Computed properties of BiTaSe4 (Pnna)

This crystal was derived from BiTaO4 (Pnna) by replacing O by Se.

How was it computed?
Structure relaxed by PBEsol in the program VASP.

Computing times, on virtual CPUs of a shared Intel Xeon server
Method | k-points | One run
PBEsol (VASP) | 3×2×3 | 11 min on 2 CPUs
r2SCAN (VASP) | 3×2×3 | 6.8 min on 4 CPUs
TASK (VASP) | 3×2×3 | 6.4 min on 4 CPUs
One run is the wall time to compute the 24-atom cell from scratch, at fixed geometry with those k-points, plus any analysis of its bands, orbitals and charges, which differs between methods.

An atom moved by 1.2 Å as the cell relaxed, so its bonds may not be those that it was built with. A machine-learned potential finds that this structure, once disturbed, distorts and gains at least 57 meV per atom. Optical values are for the mean permittivity over polarisations, from direct transitions, broadened by 0.1 eV or more, and lack excitons, local fields and phonons. They have a k-mesh of their own (4×4×4), which can leave them a few per cent off. In tests on known crystals, the index and extinction at 193 nm were typically 0.1 off, and at times 0.6.

Where are the atoms?
data_BiTaSe4
_symmetry_space_group_name_H-M 'Pnna'
_symmetry_Int_Tables_number 52
_cell_length_a 7.429
_cell_length_b 14.79
_cell_length_c 5.615
_cell_angle_alpha 90
_cell_angle_beta 90
_cell_angle_gamma 90
loop_
_atom_site_label
_atom_site_fract_x
_atom_site_fract_y
_atom_site_fract_z
Se1 0.9637 0.1198 0.045
Se2 0.2261 0.1766 0.5051
Ta1 0.4695 0.25 0.25
Bi1 0.25 0 0.2076

Ta has 6 Se at 2.54 to 2.59 Å; Bi has 6 Se at 2.77 to 3.11 Å.

What does the calculation predict?
Formation energy (eV/atom): PBEsol gives −0.374
Volume per atom (Å³): PBEsol gives 25.70
Reflectance at 589 nm (%): PBEsol gives 53.2
Refractive index at 589 nm: PBEsol gives 3.45
Extinction coefficient at 193 nm: PBEsol gives 1.64

It has no band gap in PBEsol. The machine-learned potential MACE-MPA-0 has no result, as it relaxes the crystal to another structure.